Relaxed structures: GeSi3C3Sn

Hydrostatic pressure was applied to GeSi3C3Sn. The atoms and the lattice relaxed at each pressure.

GeSi3C3Sn (P3m1), relaxed in TPSS (VASP):
{"group": "P3m1", "cell": {"a": 3.369, "c": 11.549}, "sites": [["C", "1a", 0, 0, 0.0233], ["C", "1b", "1/3", "2/3", 0.233], ["C", "1c", "2/3", "1/3", 0.7541], ["Ge", "1a", 0, 0, 0.502], ["Si", "1a", 0, 0, 0.1836], ["Si", "1a", 0, 0, 0.7093], ["Si", "1b", "1/3", "2/3", 0.3974], ["Sn", "1c", "2/3", "1/3", 0.9493]]}

GeSi3C3Sn (P3m1), at 3 GPa, relaxed in r2SCAN (VASP):
{"group": "P3m1", "cell": {"a": 3.356, "c": 11.322}, "sites": [["C", "1a", 0, 0, 0.0216], ["C", "1b", "1/3", "2/3", 0.2342], ["C", "1c", "2/3", "1/3", 0.7539], ["Ge", "1a", 0, 0, 0.5001], ["Si", "1a", 0, 0, 0.1847], ["Si", "1a", 0, 0, 0.7068], ["Si", "1b", "1/3", "2/3", 0.4014], ["Sn", "1c", "2/3", "1/3", 0.9493]]}

GeSi3C3Sn (P3m1), at 3 GPa, relaxed in PBEsol (GPAW):
{"group": "P3m1", "cell": {"a": 3.33, "c": 11.417}, "sites": [["C", "1a", 0, 0, 0.0213], ["C", "1b", "1/3", "2/3", 0.2319], ["C", "1c", "2/3", "1/3", 0.7555], ["Ge", "1a", 0, 0, 0.5033], ["Si", "1a", 0, 0, 0.1834], ["Si", "1a", 0, 0, 0.7104], ["Si", "1b", "1/3", "2/3", 0.3974], ["Sn", "1c", "2/3", "1/3", 0.9488]]}

GeSi3C3Sn (P3m1), at 3 GPa, relaxed in LDA (VASP):
{"group": "P3m1", "cell": {"a": 3.309, "c": 11.342}, "sites": [["C", "1a", 0, 0, 0.0215], ["C", "1b", "1/3", "2/3", 0.2327], ["C", "1c", "2/3", "1/3", 0.7549], ["Ge", "1a", 0, 0, 0.5031], ["Si", "1a", 0, 0, 0.1836], ["Si", "1a", 0, 0, 0.7096], ["Si", "1b", "1/3", "2/3", 0.3981], ["Sn", "1c", "2/3", "1/3", 0.9485]]}

GeSi3C3Sn (P3m1), at 3 GPa, relaxed in TPSS (VASP):
{"group": "P3m1", "cell": {"a": 3.342, "c": 11.484}, "sites": [["C", "1a", 0, 0, 0.0234], ["C", "1b", "1/3", "2/3", 0.2328], ["C", "1c", "2/3", "1/3", 0.7539], ["Ge", "1a", 0, 0, 0.5027], ["Si", "1a", 0, 0, 0.1838], ["Si", "1a", 0, 0, 0.7094], ["Si", "1b", "1/3", "2/3", 0.3973], ["Sn", "1c", "2/3", "1/3", 0.9488]]}

GeSi3C3Sn (P3m1), at 6 GPa, relaxed in r2SCAN (VASP):
{"group": "P3m1", "cell": {"a": 3.331, "c": 11.276}, "sites": [["C", "1a", 0, 0, 0.0218], ["C", "1b", "1/3", "2/3", 0.234], ["C", "1c", "2/3", "1/3", 0.7537], ["Ge", "1a", 0, 0, 0.501], ["Si", "1a", 0, 0, 0.1847], ["Si", "1a", 0, 0, 0.7072], ["Si", "1b", "1/3", "2/3", 0.4008], ["Sn", "1c", "2/3", "1/3", 0.9488]]}

GeSi3C3Sn (P3m1), at 6 GPa, relaxed in PBEsol (GPAW):
{"group": "P3m1", "cell": {"a": 3.307, "c": 11.361}, "sites": [["C", "1a", 0, 0, 0.0214], ["C", "1b", "1/3", "2/3", 0.2318], ["C", "1c", "2/3", "1/3", 0.7554], ["Ge", "1a", 0, 0, 0.5039], ["Si", "1a", 0, 0, 0.1835], ["Si", "1a", 0, 0, 0.7105], ["Si", "1b", "1/3", "2/3", 0.3972], ["Sn", "1c", "2/3", "1/3", 0.9484]]}

GeSi3C3Sn (P3m1), at 6 GPa, relaxed in LDA (VASP):
{"group": "P3m1", "cell": {"a": 3.288, "c": 11.284}, "sites": [["C", "1a", 0, 0, 0.0215], ["C", "1b", "1/3", "2/3", 0.2326], ["C", "1c", "2/3", "1/3", 0.7548], ["Ge", "1a", 0, 0, 0.5036], ["Si", "1a", 0, 0, 0.1838], ["Si", "1a", 0, 0, 0.7096], ["Si", "1b", "1/3", "2/3", 0.398], ["Sn", "1c", "2/3", "1/3", 0.9481]]}

GeSi3C3Sn (P3m1), at 6 GPa, relaxed in TPSS (VASP):
{"group": "P3m1", "cell": {"a": 3.318, "c": 11.425}, "sites": [["C", "1a", 0, 0, 0.0235], ["C", "1b", "1/3", "2/3", 0.2326], ["C", "1c", "2/3", "1/3", 0.7537], ["Ge", "1a", 0, 0, 0.5034], ["Si", "1a", 0, 0, 0.184], ["Si", "1a", 0, 0, 0.7094], ["Si", "1b", "1/3", "2/3", 0.3971], ["Sn", "1c", "2/3", "1/3", 0.9483]]}

GeSi3C3Sn (P3m1), at 9 GPa, relaxed in r2SCAN (VASP):
{"group": "P3m1", "cell": {"a": 3.305, "c": 11.243}, "sites": [["C", "1a", 0, 0, 0.022], ["C", "1b", "1/3", "2/3", 0.2336], ["C", "1c", "2/3", "1/3", 0.7537], ["Ge", "1a", 0, 0, 0.502], ["Si", "1a", 0, 0, 0.1846], ["Si", "1a", 0, 0, 0.7077], ["Si", "1b", "1/3", "2/3", 0.4], ["Sn", "1c", "2/3", "1/3", 0.9484]]}

GeSi3C3Sn (P3m1), at 9 GPa, relaxed in PBEsol (GPAW):
{"group": "P3m1", "cell": {"a": 3.285, "c": 11.313}, "sites": [["C", "1a", 0, 0, 0.0215], ["C", "1b", "1/3", "2/3", 0.2316], ["C", "1c", "2/3", "1/3", 0.7553], ["Ge", "1a", 0, 0, 0.5045], ["Si", "1a", 0, 0, 0.1836], ["Si", "1a", 0, 0, 0.7106], ["Si", "1b", "1/3", "2/3", 0.397], ["Sn", "1c", "2/3", "1/3", 0.948]]}

GeSi3C3Sn (P3m1), at 9 GPa, relaxed in LDA (VASP):
{"group": "P3m1", "cell": {"a": 3.268, "c": 11.23}, "sites": [["C", "1a", 0, 0, 0.0216], ["C", "1b", "1/3", "2/3", 0.2325], ["C", "1c", "2/3", "1/3", 0.7546], ["Ge", "1a", 0, 0, 0.504], ["Si", "1a", 0, 0, 0.184], ["Si", "1a", 0, 0, 0.7095], ["Si", "1b", "1/3", "2/3", 0.398], ["Sn", "1c", "2/3", "1/3", 0.9478]]}

GeSi3C3Sn (P3m1), at 9 GPa, relaxed in TPSS (VASP):
{"group": "P3m1", "cell": {"a": 3.296, "c": 11.373}, "sites": [["C", "1a", 0, 0, 0.0236], ["C", "1b", "1/3", "2/3", 0.2325], ["C", "1c", "2/3", "1/3", 0.7535], ["Ge", "1a", 0, 0, 0.5039], ["Si", "1a", 0, 0, 0.1842], ["Si", "1a", 0, 0, 0.7095], ["Si", "1b", "1/3", "2/3", 0.397], ["Sn", "1c", "2/3", "1/3", 0.9479]]}

GeSi3C3Sn (P3m1), at 12 GPa, relaxed in r2SCAN (VASP):
{"group": "P3m1", "cell": {"a": 3.28, "c": 11.221}, "sites": [["C", "1a", 0, 0, 0.0222], ["C", "1b", "1/3", "2/3", 0.2333], ["C", "1c", "2/3", "1/3", 0.7538], ["Ge", "1a", 0, 0, 0.5031], ["Si", "1a", 0, 0, 0.1844], ["Si", "1a", 0, 0, 0.7083], ["Si", "1b", "1/3", "2/3", 0.3991], ["Sn", "1c", "2/3", "1/3", 0.9479]]}

GeSi3C3Sn (P3m1), at 12 GPa, relaxed in PBEsol (GPAW):
{"group": "P3m1", "cell": {"a": 3.264, "c": 11.273}, "sites": [["C", "1a", 0, 0, 0.0216], ["C", "1b", "1/3", "2/3", 0.2314], ["C", "1c", "2/3", "1/3", 0.7552], ["Ge", "1a", 0, 0, 0.5051], ["Si", "1a", 0, 0, 0.1837], ["Si", "1a", 0, 0, 0.7107], ["Si", "1b", "1/3", "2/3", 0.3966], ["Sn", "1c", "2/3", "1/3", 0.9476]]}

GeSi3C3Sn (P3m1), at 12 GPa, relaxed in LDA (VASP):
{"group": "P3m1", "cell": {"a": 3.25, "c": 11.182}, "sites": [["C", "1a", 0, 0, 0.0217], ["C", "1b", "1/3", "2/3", 0.2324], ["C", "1c", "2/3", "1/3", 0.7544], ["Ge", "1a", 0, 0, 0.5045], ["Si", "1a", 0, 0, 0.1841], ["Si", "1a", 0, 0, 0.7095], ["Si", "1b", "1/3", "2/3", 0.3979], ["Sn", "1c", "2/3", "1/3", 0.9474]]}

GeSi3C3Sn (P3m1), at 12 GPa, relaxed in TPSS (VASP):
{"group": "P3m1", "cell": {"a": 3.274, "c": 11.33}, "sites": [["C", "1a", 0, 0, 0.0237], ["C", "1b", "1/3", "2/3", 0.2323], ["C", "1c", "2/3", "1/3", 0.7534], ["Ge", "1a", 0, 0, 0.5046], ["Si", "1a", 0, 0, 0.1843], ["Si", "1a", 0, 0, 0.7097], ["Si", "1b", "1/3", "2/3", 0.3966], ["Sn", "1c", "2/3", "1/3", 0.9475]]}
